Relaxed structures: Ge5Si3

The amount of Sb in Ge5Si3 was varied, by putting it in place of one Ge atom (site 4 of 10) in cells of 48 and 16 atoms. In each cell the atoms and the lattice relaxed.

Sb substituting for Ge (site 4 of 10) in Ge5Si3 (P3m1), 3.33% Sb, relaxed in r2SCAN (VASP):
{"group": "P31m", "cell": {"a": 6.847, "c": 25.905}, "sites": [["Ge", "1a", 0, 0, 0.5794], ["Ge", "1a", 0, 0, 0.6753], ["Ge", "2b", "1/3", "2/3", 0.1645], ["Ge", "2b", "1/3", "2/3", 0.5794], ["Ge", "2b", "1/3", "2/3", 0.6753], ["Ge", "3c", 0, 0.3329, 0.4245], ["Ge", "3c", 0, 0.3331, 0.3291], ["Ge", "3c", 0, 0.3331, 0.8305], ["Ge", "3c", 0, 0.6444, 0.2024], ["Ge", "3c", 0, 0.6658, 0.2968], ["Ge", "3c", 0, 0.6664, 0.457], ["Ge", "3c", 0, 0.6666, 0.7977], ["Sb", "1a", 0, 0, 0.166], ["Si", "1a", 0, 0, 0.0657], ["Si", "2b", "1/3", "2/3", 0.0711], ["Si", "3c", 0, 0.3327, 0.9239], ["Si", "3c", 0, 0.6634, 0.0426], ["Si", "3c", 0, 0.6658, 0.9518], ["Si", "3c", 0, 0.6666, 0.5492], ["Si", "3c", 0, 0.6666, 0.7054]]}

Sb substituting for Ge (site 4 of 10) in Ge5Si3 (P3m1), 3.33% Sb, relaxed in PBEsol (GPAW):
{"group": "P31m", "cell": {"a": 6.864, "c": 25.914}, "sites": [["Ge", "1a", 0, 0, 0.5794], ["Ge", "1a", 0, 0, 0.6754], ["Ge", "2b", "1/3", "2/3", 0.1641], ["Ge", "2b", "1/3", "2/3", 0.5795], ["Ge", "2b", "1/3", "2/3", 0.6754], ["Ge", "3c", 0, 0.3328, 0.4245], ["Ge", "3c", 0, 0.3332, 0.8307], ["Ge", "3c", 0, 0.3333, 0.329], ["Ge", "3c", 0, 0.6449, 0.2022], ["Ge", "3c", 0, 0.6662, 0.2967], ["Ge", "3c", 0, 0.6663, 0.4569], ["Ge", "3c", 0, 0.6666, 0.798], ["Sb", "1a", 0, 0, 0.1658], ["Si", "1a", 0, 0, 0.0657], ["Si", "2b", "1/3", "2/3", 0.0705], ["Si", "3c", 0, 0.3329, 0.9243], ["Si", "3c", 0, 0.6636, 0.0426], ["Si", "3c", 0, 0.6659, 0.9518], ["Si", "3c", 0, 0.6665, 0.5494], ["Si", "3c", 0, 0.6666, 0.7055]]}

Sb substituting for Ge (site 4 of 10) in Ge5Si3 (P3m1), 10% Sb, relaxed in r2SCAN (VASP):
16
Lattice="1.981 3.4312 0 -3.962 0 0 0 0 26.5005" pbc="T T T"
Si 0 0 0.93
Si 0 2.287 1.595
Sb 0 2.287 4.228
Ge 0 0 5.526
Ge 0 0 8.078
Ge -1.981 1.144 8.924
Ge -1.981 1.144 11.403
Ge 0 0 12.244
Si 0 0 14.64
Ge 0 2.287 15.421
Ge 0 2.287 17.903
Si 0 0 18.685
Ge 0 0 21.078
Ge -1.981 1.144 21.929
Si -1.981 1.144 24.349
Si 0 0 25.072

Sb substituting for Ge (site 4 of 10) in Ge5Si3 (P3m1), 10% Sb, relaxed in PBEsol (GPAW):
16
Lattice="1.9845 3.4372 0 -3.969 0 0 0 0 26.4336" pbc="T T T"
Si 0 0 0.95
Si 0 2.291 1.59
Sb 0 2.291 4.208
Ge 0 0 5.489
Ge 0 0 8.026
Ge -1.984 1.146 8.875
Ge -1.984 1.146 11.355
Ge 0 0 12.197
Si 0 0 14.599
Ge 0 2.291 15.381
Ge 0 2.291 17.865
Si 0 0 18.647
Ge 0 0 21.046
Ge -1.984 1.146 21.896
Si -1.984 1.146 24.32
Si 0 0 25.026
